Relaxed structures: MgCdZnO3

One point defect at a time was put into MgCdZnO3: Zn interstitial; H interstitial. The perfect cell has 36 atoms. Its lattice was held, and the atoms relaxed.

MgCdZnO3 (Cm), relaxed in PBEsol:
{"group": "Cm", "cell": {"a": 11.08, "b": 3.317, "c": 4.714, "beta": 115.07}, "sites": [["Cd", "2a", 0.1667, 0.5, 0.6597], ["Mg", "2a", 0.4964, 0.5, 0.9992], ["O", "2a", 0.1663, 0, 0.9607], ["O", "2a", 0.3471, 0.5, 0.5779], ["O", "2a", 0.4871, 0, 0.2172], ["Zn", "2a", 0.3363, 0, 0.3353]]}

A neutral Zn interstitial in MgCdZnO3 (Cm), 36-atom cell, relaxed in PBEsol:
37
Lattice="5.5479 -4.9751 0.0045 5.5479 4.9751 0.0045 -4.0279 0 8.5244" pbc="T T T"
O 3.685 -1.658 0.529
O 9.234 0.03 0.524
O 3.686 1.628 0.52
Zn 3.188 3.317 1.307
Zn 3.055 -3.298 1.431
Zn 3.055 -0.019 1.431
O 1.118 -0.078 1.481
O 6.666 1.737 1.486
O 6.713 -1.658 1.605
Cd 5.842 -3.542 2.721
Cd 5.842 0.225 2.721
Cd 0.505 -1.658 2.864
O 3.78 -3.312 3.259
O 3.78 -0.005 3.259
O 3.784 3.317 3.314
Zn 7.344 -1.658 3.514
Mg 3.494 -1.658 4.261
Mg -1.96 0.083 4.351
Mg 3.588 1.575 4.355
O 7.175 -0.062 4.747
O 1.627 1.721 4.743
O 1.592 -1.658 4.753
Zn 1.062 -3.312 5.679
Zn 1.062 -0.005 5.679
O 4.553 -1.658 5.901
Zn 6.456 -1.658 5.862
O -0.867 0.017 5.923
O 4.681 1.641 5.928
Cd -1.479 -1.658 7.183
Cd 4.019 0.011 7.205
Cd -1.529 1.647 7.2
O 1.865 -3.308 7.472
O 1.865 -0.009 7.472
O 1.891 3.317 7.486
Mg 7.064 0.003 8.435
Mg 1.516 1.655 8.43
Mg 1.528 -1.658 8.489

A neutral H interstitial in MgCdZnO3 (Cm), 36-atom cell, relaxed in PBEsol:
37
Lattice="5.5479 -4.9751 0.0045 5.5479 4.9751 0.0045 -4.0279 0 8.5244" pbc="T T T"
O 3.635 -1.654 0.509
O 9.199 0.018 0.503
O 3.651 1.649 0.499
Zn 8.576 -1.654 1.248
Zn 3.07 -3.309 1.429
Zn 3.07 0.001 1.429
O 6.656 -1.654 1.606
O 1.105 0.014 1.559
O 6.653 1.653 1.563
Cd 0.666 -1.654 2.838
Cd 6.019 -3.335 2.867
Cd 6.019 0.027 2.867
O 3.866 -3.293 3.231
O 3.866 -0.015 3.231
O 3.491 3.321 3.301
H 2.504 3.321 3.435
Mg 3.506 -4.86 4.317
Mg 3.525 -1.654 4.259
Mg 3.506 1.552 4.317
O 1.609 -1.654 4.769
O 7.147 -0.003 4.759
O 1.599 1.671 4.755
Zn 1.048 -3.316 5.711
Zn 1.048 0.009 5.711
Zn 1.03 3.321 5.72
O 4.632 -1.654 5.865
O -0.897 -0.002 5.859
O 4.651 1.669 5.863
Cd 4.031 0.01 7.142
Cd -1.516 1.657 7.138
Cd -1.511 -1.654 7.151
O 1.874 -3.305 7.494
O 1.874 -0.003 7.494
O 1.872 3.321 7.489
Mg 1.502 -1.654 8.506
Mg 7.059 0.007 8.481
Mg 1.512 1.66 8.476
